Relaxed structures: Pb2Mn2S3Te

In Pb2Mn2S3Te, every Pb atom was replaced by Mg, Zn, Sn or Hg. Each began in the structure of Pb2Mn2S3Te, and the atoms and the lattice relaxed within its symmetry.

Pb2Mn2S3Te (Pm), spin-polarized, relaxed in r2SCAN (our DFT code):
{"group": "Pm", "cell": {"a": 6.636, "b": 4.221, "c": 7.858, "beta": 93.39}, "sites": [["Mn", "1a", 0.9186, 0, 0.8779], ["Mn", "1b", 0.4879, 0.5, 0.624], ["Pb", "1a", 0.4773, 0, 0.1029], ["Pb", "1b", 0.9964, 0.5, 0.3877], ["S", "1a", 0.0693, 0, 0.1637], ["S", "1b", 0.5666, 0.5, 0.3302], ["S", "1b", 0.7507, 0.5, 0.8342], ["Te", "1a", 0.2412, 0, 0.6795]]}

Pb2Mn2S3Te (Pm), spin-polarized, relaxed in PBEsol (GPAW):
{"group": "Pm", "cell": {"a": 6.366, "b": 4.182, "c": 7.636, "beta": 92.72}, "sites": [["Mn", "1a", 0.9087, 0, 0.879], ["Mn", "1b", 0.4859, 0.5, 0.6237], ["Pb", "1a", 0.4872, 0, 0.0944], ["Pb", "1b", 0.0003, 0.5, 0.3966], ["S", "1a", 0.0619, 0, 0.1631], ["S", "1b", 0.5603, 0.5, 0.329], ["S", "1b", 0.7583, 0.5, 0.8237], ["Te", "1a", 0.2454, 0, 0.6904]]}

Pb2Mn2S3Te (Pm), spin-polarized, relaxed in LDA (our DFT code):
{"group": "Pm", "cell": {"a": 6.232, "b": 4.11, "c": 7.543, "beta": 92.49}, "sites": [["Mn", "1a", 0.9045, 0, 0.8781], ["Mn", "1b", 0.4865, 0.5, 0.6256], ["Pb", "1a", 0.4939, 0, 0.0931], ["Pb", "1b", 0.003, 0.5, 0.3978], ["S", "1a", 0.0571, 0, 0.1589], ["S", "1b", 0.5561, 0.5, 0.3325], ["S", "1b", 0.761, 0.5, 0.8192], ["Te", "1a", 0.2458, 0, 0.695]]}

Pb2Mn2S3Te (Pm), spin-polarized, relaxed in optPBE-vdW (VASP):
{"group": "Pm", "cell": {"a": 6.619, "b": 4.232, "c": 7.854, "beta": 93.21}, "sites": [["Mn", "1a", 0.9153, 0, 0.8769], ["Mn", "1b", 0.4886, 0.5, 0.6253], ["Pb", "1a", 0.4805, 0, 0.0995], ["Pb", "1b", 0.9968, 0.5, 0.3916], ["S", "1a", 0.0645, 0, 0.1605], ["S", "1b", 0.5638, 0.5, 0.333], ["S", "1b", 0.7547, 0.5, 0.8276], ["Te", "1a", 0.2438, 0, 0.6857]]}

Pb2Mn2S3Te (Pm), spin-polarized, relaxed in HSE06 (our DFT code):
{"group": "Pm", "cell": {"a": 6.711, "b": 4.236, "c": 7.917, "beta": 93.86}, "sites": [["Mn", "1a", 0.9205, 0, 0.8779], ["Mn", "1b", 0.487, 0.5, 0.6238], ["Pb", "1a", 0.4756, 0, 0.1064], ["Pb", "1b", 0.9978, 0.5, 0.3833], ["S", "1a", 0.0749, 0, 0.1648], ["S", "1b", 0.5702, 0.5, 0.3295], ["S", "1b", 0.7457, 0.5, 0.8407], ["Te", "1a", 0.2363, 0, 0.6735]]}

Pb2Mn2S3Te (Pm), spin-polarized, relaxed in HSEsol (our DFT code):
{"group": "Pm", "cell": {"a": 6.587, "b": 4.202, "c": 7.793, "beta": 93.46}, "sites": [["Mn", "1a", 0.9189, 0, 0.8796], ["Mn", "1b", 0.4878, 0.5, 0.6222], ["Pb", "1a", 0.4777, 0, 0.1009], ["Pb", "1b", 0.9972, 0.5, 0.3869], ["S", "1a", 0.0732, 0, 0.1668], ["S", "1b", 0.5688, 0.5, 0.3265], ["S", "1b", 0.7459, 0.5, 0.841], ["Te", "1a", 0.2385, 0, 0.676]]}

Mg2Mn2S3Te (Pm), spin-polarized, unstable to distortion according to a learned potential, relaxed in PBEsol (GPAW):
{"group": "Pm", "cell": {"a": 5.155, "b": 3.87, "c": 8.02, "beta": 93.91}, "sites": [["Mg", "1a", 0.5802, 0, 0.1634], ["Mg", "1b", 0.1006, 0.5, 0.32], ["Mn", "1a", 0.848, 0, 0.8564], ["Mn", "1b", 0.5188, 0.5, 0.6448], ["S", "1a", 0.0903, 0, 0.1217], ["S", "1b", 0.6079, 0.5, 0.9208], ["S", "1b", 0.6131, 0.5, 0.3613], ["Te", "1a", 0.149, 0, 0.6116]]}

Mg2Mn2S3Te (Pm), spin-polarized, unstable to distortion according to a learned potential, relaxed in LDA (our DFT code):
{"group": "Pm", "cell": {"a": 5.073, "b": 3.787, "c": 7.866, "beta": 94.55}, "sites": [["Mg", "1a", 0.5819, 0, 0.1623], ["Mg", "1b", 0.1062, 0.5, 0.3188], ["Mn", "1a", 0.8334, 0, 0.8511], ["Mn", "1b", 0.5245, 0.5, 0.6475], ["S", "1a", 0.0889, 0, 0.1153], ["S", "1b", 0.603, 0.5, 0.9223], ["S", "1b", 0.6177, 0.5, 0.3653], ["Te", "1a", 0.1524, 0, 0.6174]]}

Mg2Mn2S3Te (Pm), spin-polarized, unstable to distortion according to a learned potential, relaxed in HSE06 (our DFT code):
{"group": "Pm", "cell": {"a": 5.25, "b": 3.993, "c": 8.396, "beta": 91.76}, "sites": [["Mg", "1a", 0.5744, 0, 0.1688], ["Mg", "1b", 0.0853, 0.5, 0.3235], ["Mn", "1a", 0.9012, 0, 0.8777], ["Mn", "1b", 0.4968, 0.5, 0.6335], ["S", "1a", 0.0923, 0, 0.1428], ["S", "1b", 0.5989, 0.5, 0.3482], ["S", "1b", 0.63, 0.5, 0.9089], ["Te", "1a", 0.129, 0, 0.5966]]}

Mg2Mn2S3Te (Pm), spin-polarized, unstable to distortion according to a learned potential, relaxed in HSEsol (our DFT code):
{"group": "Pm", "cell": {"a": 5.193, "b": 3.95, "c": 8.318, "beta": 91.87}, "sites": [["Mg", "1a", 0.5761, 0, 0.1668], ["Mg", "1b", 0.0873, 0.5, 0.3239], ["Mn", "1a", 0.8978, 0, 0.8762], ["Mn", "1b", 0.4994, 0.5, 0.6346], ["S", "1a", 0.0921, 0, 0.1405], ["S", "1b", 0.5995, 0.5, 0.35], ["S", "1b", 0.6263, 0.5, 0.9109], ["Te", "1a", 0.1295, 0, 0.5971]]}

Zn2Mn2S3Te (Pm), spin-polarized, unstable to distortion according to a learned potential, relaxed in PBEsol (GPAW):
{"group": "Pm", "cell": {"a": 5.724, "b": 3.662, "c": 7.541, "beta": 92.93}, "sites": [["Mn", "1a", 0.8781, 0, 0.8776], ["Mn", "1b", 0.494, 0.5, 0.6316], ["S", "1a", 0.1299, 0, 0.1314], ["S", "1b", 0.6293, 0.5, 0.9149], ["S", "1b", 0.6454, 0.5, 0.3501], ["Te", "1a", 0.1516, 0, 0.6104], ["Zn", "1a", 0.5329, 0, 0.1668], ["Zn", "1b", 0.0468, 0.5, 0.3172]]}

Zn2Mn2S3Te (Pm), spin-polarized, unstable to distortion according to a learned potential, relaxed in LDA (our DFT code):
{"group": "Pm", "cell": {"a": 5.541, "b": 3.589, "c": 7.411, "beta": 94.43}, "sites": [["Mn", "1a", 0.8618, 0, 0.8684], ["Mn", "1b", 0.5031, 0.5, 0.6349], ["S", "1a", 0.1237, 0, 0.1243], ["S", "1b", 0.6211, 0.5, 0.9193], ["S", "1b", 0.648, 0.5, 0.3558], ["Te", "1a", 0.1566, 0, 0.6175], ["Zn", "1a", 0.5376, 0, 0.1642], ["Zn", "1b", 0.0559, 0.5, 0.3156]]}

Zn2Mn2S3Te (Pm), spin-polarized, unstable to distortion according to a learned potential, relaxed in HSE06 (our DFT code):
{"group": "Pm", "cell": {"a": 6.03, "b": 3.808, "c": 7.851, "beta": 91.64}, "sites": [["Mn", "1a", 0.9054, 0, 0.8823], ["Mn", "1b", 0.4784, 0.5, 0.6275], ["S", "1a", 0.1332, 0, 0.1446], ["S", "1b", 0.6431, 0.5, 0.3409], ["S", "1b", 0.6574, 0.5, 0.8995], ["Te", "1a", 0.1482, 0, 0.5954], ["Zn", "1a", 0.5105, 0, 0.1935], ["Zn", "1b", 0.0317, 0.5, 0.3163]]}

Zn2Mn2S3Te (Pm), spin-polarized, unstable to distortion according to a learned potential, relaxed in HSEsol (our DFT code):
{"group": "Pm", "cell": {"a": 5.921, "b": 3.745, "c": 7.727, "beta": 91.25}, "sites": [["Mn", "1a", 0.9029, 0, 0.8859], ["Mn", "1b", 0.4794, 0.5, 0.6278], ["S", "1a", 0.1362, 0, 0.1433], ["S", "1b", 0.6432, 0.5, 0.3413], ["S", "1b", 0.6468, 0.5, 0.9071], ["Te", "1a", 0.1447, 0, 0.5968], ["Zn", "1a", 0.5205, 0, 0.1802], ["Zn", "1b", 0.0343, 0.5, 0.3175]]}

Sn2Mn2S3Te (Pm), spin-polarized, relaxed in PBEsol (GPAW):
{"group": "Pm", "cell": {"a": 6.19, "b": 4.162, "c": 7.474, "beta": 93.04}, "sites": [["Mn", "1a", 0.8925, 0, 0.8899], ["Mn", "1b", 0.4724, 0.5, 0.6117], ["S", "1a", 0.0724, 0, 0.1739], ["S", "1b", 0.5706, 0.5, 0.3174], ["S", "1b", 0.7561, 0.5, 0.8126], ["Sn", "1a", 0.4925, 0, 0.0918], ["Sn", "1b", 0.0094, 0.5, 0.4001], ["Te", "1a", 0.2422, 0, 0.7027]]}

Sn2Mn2S3Te (Pm), spin-polarized, relaxed in LDA (our DFT code):
{"group": "Pm", "cell": {"a": 6.074, "b": 4.055, "c": 7.389, "beta": 93.8}, "sites": [["Mn", "1a", 0.8848, 0, 0.888], ["Mn", "1b", 0.4637, 0.5, 0.6105], ["S", "1a", 0.0705, 0, 0.167], ["S", "1b", 0.5737, 0.5, 0.3248], ["S", "1b", 0.7506, 0.5, 0.8069], ["Sn", "1a", 0.5043, 0, 0.0926], ["Sn", "1b", 0.0219, 0.5, 0.3977], ["Te", "1a", 0.2384, 0, 0.7125]]}

Sn2Mn2S3Te (Pm), spin-polarized, relaxed in HSE06 (our DFT code):
{"group": "Pm", "cell": {"a": 6.596, "b": 4.193, "c": 7.922, "beta": 94.11}, "sites": [["Mn", "1a", 0.9194, 0, 0.881], ["Mn", "1b", 0.4873, 0.5, 0.6226], ["S", "1a", 0.0822, 0, 0.17], ["S", "1b", 0.5671, 0.5, 0.3246], ["S", "1b", 0.747, 0.5, 0.8398], ["Sn", "1a", 0.4728, 0, 0.1146], ["Sn", "1b", 0.003, 0.5, 0.3816], ["Te", "1a", 0.2291, 0, 0.6658]]}

Sn2Mn2S3Te (Pm), spin-polarized, relaxed in HSEsol (our DFT code):
{"group": "Pm", "cell": {"a": 6.444, "b": 4.179, "c": 7.75, "beta": 93.38}, "sites": [["Mn", "1a", 0.9151, 0, 0.8843], ["Mn", "1b", 0.4881, 0.5, 0.6189], ["S", "1a", 0.0786, 0, 0.1739], ["S", "1b", 0.5689, 0.5, 0.3185], ["S", "1b", 0.7471, 0.5, 0.8397], ["Sn", "1a", 0.475, 0, 0.1047], ["Sn", "1b", 0.9999, 0.5, 0.3867], ["Te", "1a", 0.2352, 0, 0.6733]]}

Hg2Mn2S3Te (Pm), spin-polarized, relaxed in PBEsol (GPAW):
{"group": "Pm", "cell": {"a": 6.013, "b": 3.958, "c": 7.638, "beta": 92.54}, "sites": [["Hg", "1a", 0.5339, 0, 0.1298], ["Hg", "1b", 0.053, 0.5, 0.3656], ["Mn", "1a", 0.8744, 0, 0.9026], ["Mn", "1b", 0.4552, 0.5, 0.607], ["S", "1a", 0.1117, 0, 0.1422], ["S", "1b", 0.627, 0.5, 0.3507], ["S", "1b", 0.6845, 0.5, 0.8467], ["Te", "1a", 0.1683, 0, 0.6553]]}

Hg2Mn2S3Te (Pm), spin-polarized, relaxed in LDA (our DFT code):
{"group": "Pm", "cell": {"a": 5.79, "b": 3.842, "c": 7.576, "beta": 93.63}, "sites": [["Hg", "1a", 0.534, 0, 0.1168], ["Hg", "1b", 0.0559, 0.5, 0.3743], ["Mn", "1a", 0.8691, 0, 0.9034], ["Mn", "1b", 0.4526, 0.5, 0.6051], ["S", "1a", 0.1018, 0, 0.1389], ["S", "1b", 0.619, 0.5, 0.3564], ["S", "1b", 0.7016, 0.5, 0.8313], ["Te", "1a", 0.174, 0, 0.6738]]}

Hg2Mn2S3Te (Pm), spin-polarized, relaxed in optPBE-vdW (VASP):
{"group": "Pm", "cell": {"a": 6.221, "b": 4.046, "c": 7.851, "beta": 91.62}, "sites": [["Hg", "1a", 0.5298, 0, 0.1357], ["Hg", "1b", 0.0451, 0.5, 0.3593], ["Mn", "1a", 0.8787, 0, 0.9], ["Mn", "1b", 0.4623, 0.5, 0.6152], ["S", "1a", 0.111, 0, 0.1364], ["S", "1b", 0.6244, 0.5, 0.3549], ["S", "1b", 0.6863, 0.5, 0.8525], ["Te", "1a", 0.1704, 0, 0.646]]}

Hg2Mn2S3Te (Pm), spin-polarized, relaxed in HSE06 (our DFT code):
{"group": "Pm", "cell": {"a": 6.533, "b": 4.045, "c": 7.967, "beta": 93.36}, "sites": [["Hg", "1a", 0.4759, 0, 0.2114], ["Hg", "1b", 0.0301, 0.5, 0.3336], ["Mn", "1a", 0.9022, 0, 0.863], ["Mn", "1b", 0.4765, 0.5, 0.6282], ["S", "1a", 0.1071, 0, 0.1327], ["S", "1b", 0.6373, 0.5, 0.3536], ["S", "1b", 0.7, 0.5, 0.8691], ["Te", "1a", 0.1788, 0, 0.6084]]}

Hg2Mn2S3Te (Pm), spin-polarized, relaxed in HSEsol (our DFT code):
{"group": "Pm", "cell": {"a": 6.34, "b": 3.961, "c": 7.767, "beta": 91.43}, "sites": [["Hg", "1a", 0.5035, 0, 0.1778], ["Hg", "1b", 0.0378, 0.5, 0.3362], ["Mn", "1a", 0.8936, 0, 0.8762], ["Mn", "1b", 0.4727, 0.5, 0.6294], ["S", "1a", 0.1185, 0, 0.1295], ["S", "1b", 0.6381, 0.5, 0.3519], ["S", "1b", 0.6745, 0.5, 0.8869], ["Te", "1a", 0.1694, 0, 0.6122]]}

Hg2Mn2S3Te (Pm), held on the lattice of Pb2Mn2S3Te, spin-polarized, relaxed in r2SCAN (our DFT code):
{"group": "Pm", "cell": {"a": 6.632, "b": 4.221, "c": 7.863, "beta": 93.41}, "sites": [["Hg", "1a", 0.4623, 0, 0.2228], ["Hg", "1b", 0.0266, 0.5, 0.3385], ["Mn", "1a", 0.902, 0, 0.8607], ["Mn", "1b", 0.478, 0.5, 0.6264], ["S", "1a", 0.0933, 0, 0.1372], ["S", "1b", 0.6279, 0.5, 0.3467], ["S", "1b", 0.7236, 0.5, 0.85], ["Te", "1a", 0.1943, 0, 0.6176]]}

Hg2Mn2S3Te (Pm), held on the lattice of Pb2Mn2S3Te, spin-polarized, relaxed in PBEsol (GPAW):
{"group": "Pm", "cell": {"a": 6.368, "b": 4.18, "c": 7.638, "beta": 92.75}, "sites": [["Hg", "1a", 0.4955, 0, 0.1828], ["Hg", "1b", 0.0473, 0.5, 0.354], ["Mn", "1a", 0.8809, 0, 0.8778], ["Mn", "1b", 0.4663, 0.5, 0.6166], ["S", "1a", 0.0979, 0, 0.1371], ["S", "1b", 0.6328, 0.5, 0.3458], ["S", "1b", 0.703, 0.5, 0.8509], ["Te", "1a", 0.1842, 0, 0.635]]}

Hg2Mn2S3Te (Pm), held on the lattice of Pb2Mn2S3Te, spin-polarized, relaxed in HSEsol (our DFT code):
{"group": "Pm", "cell": {"a": 6.587, "b": 4.203, "c": 7.789, "beta": 93.42}, "sites": [["Hg", "1a", 0.4626, 0, 0.2309], ["Hg", "1b", 0.0214, 0.5, 0.3317], ["Mn", "1a", 0.9048, 0, 0.8598], ["Mn", "1b", 0.4764, 0.5, 0.6276], ["S", "1a", 0.0968, 0, 0.1418], ["S", "1b", 0.6293, 0.5, 0.3439], ["S", "1b", 0.7245, 0.5, 0.8535], ["Te", "1a", 0.1922, 0, 0.611]]}
